Relaxed structures: BaPt4In

In BaPt4In, every In atom was replaced by Mg, Zn or Ga. Each began in the structure of BaPt4In, and the atoms and the lattice relaxed within its symmetry.

BaPt4In (F-43m), relaxed in LDA (GPAW):
{"group": "F-43m", "cell": {"a": 7.67}, "sites": [["Ba", "4a", 0, 0, 0], ["In", "4c", 0.25, 0.25, 0.25], ["Pt", "16e", 0.1241, 0.1241, 0.6241]]}

BaPt4In (F-43m), relaxed in MS-PBEl (VASP):
{"group": "F-43m", "cell": {"a": 7.738}, "sites": [["Ba", "4a", 0, 0, 0], ["In", "4c", 0.25, 0.25, 0.25], ["Pt", "16e", 0.124, 0.124, 0.624]]}

BaPt4In (F-43m), relaxed in HSE12s+SOC (our DFT code):
{"group": "F-43m", "cell": {"a": 7.758}, "sites": [["Ba", "4a", 0, 0, 0], ["In", "4c", 0.25, 0.25, 0.25], ["Pt", "16e", 0.124, 0.124, 0.624]]}

BaPt4Mg (F-43m), relaxed in PBEsol (our DFT code):
{"group": "F-43m", "cell": {"a": 7.682}, "sites": [["Ba", "4a", 0, 0, 0], ["Mg", "4c", 0.25, 0.25, 0.25], ["Pt", "16e", 0.1242, 0.1242, 0.6242]]}

BaPt4Mg (F-43m), relaxed in LDA (GPAW):
{"group": "F-43m", "cell": {"a": 7.63}, "sites": [["Ba", "4a", 0, 0, 0], ["Mg", "4c", 0.25, 0.25, 0.25], ["Pt", "16e", 0.1242, 0.1242, 0.6242]]}

BaPt4Mg (F-43m), relaxed in MS-PBEl (VASP):
{"group": "F-43m", "cell": {"a": 7.691}, "sites": [["Ba", "4a", 0, 0, 0], ["Mg", "4c", 0.25, 0.25, 0.25], ["Pt", "16e", 0.1241, 0.1241, 0.6241]]}

BaPt4Mg (F-43m), relaxed in HSE12s+SOC (our DFT code):
{"group": "F-43m", "cell": {"a": 7.715}, "sites": [["Ba", "4a", 0, 0, 0], ["Mg", "4c", 0.25, 0.25, 0.25], ["Pt", "16e", 0.124, 0.124, 0.624]]}

BaPt4Mg (F-43m), relaxed in HSE06 (our DFT code):
{"group": "F-43m", "cell": {"a": 7.731}, "sites": [["Ba", "4a", 0, 0, 0], ["Mg", "4c", 0.25, 0.25, 0.25], ["Pt", "16e", 0.1241, 0.1241, 0.6241]]}

BaPt4Zn (F-43m), unstable to distortion according to a learned potential, relaxed in PBEsol (our DFT code):
{"group": "F-43m", "cell": {"a": 7.647}, "sites": [["Ba", "4a", 0, 0, 0], ["Pt", "16e", 0.1241, 0.1241, 0.6241], ["Zn", "4c", 0.25, 0.25, 0.25]]}

BaPt4Zn (F-43m), unstable to distortion according to a learned potential, relaxed in LDA (GPAW):
{"group": "F-43m", "cell": {"a": 7.592}, "sites": [["Ba", "4a", 0, 0, 0], ["Pt", "16e", 0.124, 0.124, 0.624], ["Zn", "4c", 0.25, 0.25, 0.25]]}

BaPt4Zn (F-43m), unstable to distortion according to a learned potential, relaxed in MS-PBEl (VASP):
{"group": "F-43m", "cell": {"a": 7.663}, "sites": [["Ba", "4a", 0, 0, 0], ["Pt", "16e", 0.124, 0.124, 0.624], ["Zn", "4c", 0.25, 0.25, 0.25]]}

BaPt4Zn (F-43m), unstable to distortion according to a learned potential, relaxed in HSE12s+SOC (our DFT code):
{"group": "F-43m", "cell": {"a": 7.69}, "sites": [["Ba", "4a", 0, 0, 0], ["Pt", "16e", 0.124, 0.124, 0.624], ["Zn", "4c", 0.25, 0.25, 0.25]]}

BaPt4Zn (F-43m), unstable to distortion according to a learned potential, relaxed in HSE06 (our DFT code):
{"group": "F-43m", "cell": {"a": 7.703}, "sites": [["Ba", "4a", 0, 0, 0], ["Pt", "16e", 0.1241, 0.1241, 0.6241], ["Zn", "4c", 0.25, 0.25, 0.25]]}

BaPt4Ga (F-43m), unstable to distortion according to a learned potential, relaxed in PBEsol (our DFT code):
{"group": "F-43m", "cell": {"a": 7.669}, "sites": [["Ba", "4a", 0, 0, 0], ["Ga", "4c", 0.25, 0.25, 0.25], ["Pt", "16e", 0.1241, 0.1241, 0.6241]]}

BaPt4Ga (F-43m), unstable to distortion according to a learned potential, relaxed in LDA (GPAW):
{"group": "F-43m", "cell": {"a": 7.616}, "sites": [["Ba", "4a", 0, 0, 0], ["Ga", "4c", 0.25, 0.25, 0.25], ["Pt", "16e", 0.124, 0.124, 0.624]]}

BaPt4Ga (F-43m), unstable to distortion according to a learned potential, relaxed in MS-PBEl (VASP):
{"group": "F-43m", "cell": {"a": 7.681}, "sites": [["Ba", "4a", 0, 0, 0], ["Ga", "4c", 0.25, 0.25, 0.25], ["Pt", "16e", 0.124, 0.124, 0.624]]}

BaPt4Ga (F-43m), unstable to distortion according to a learned potential, relaxed in HSE12s+SOC (our DFT code):
{"group": "F-43m", "cell": {"a": 7.703}, "sites": [["Ba", "4a", 0, 0, 0], ["Ga", "4c", 0.25, 0.25, 0.25], ["Pt", "16e", 0.124, 0.124, 0.624]]}

BaPt4Ga (F-43m), unstable to distortion according to a learned potential, relaxed in HSE06 (our DFT code):
{"group": "F-43m", "cell": {"a": 7.719}, "sites": [["Ba", "4a", 0, 0, 0], ["Ga", "4c", 0.25, 0.25, 0.25], ["Pt", "16e", 0.124, 0.124, 0.624]]}
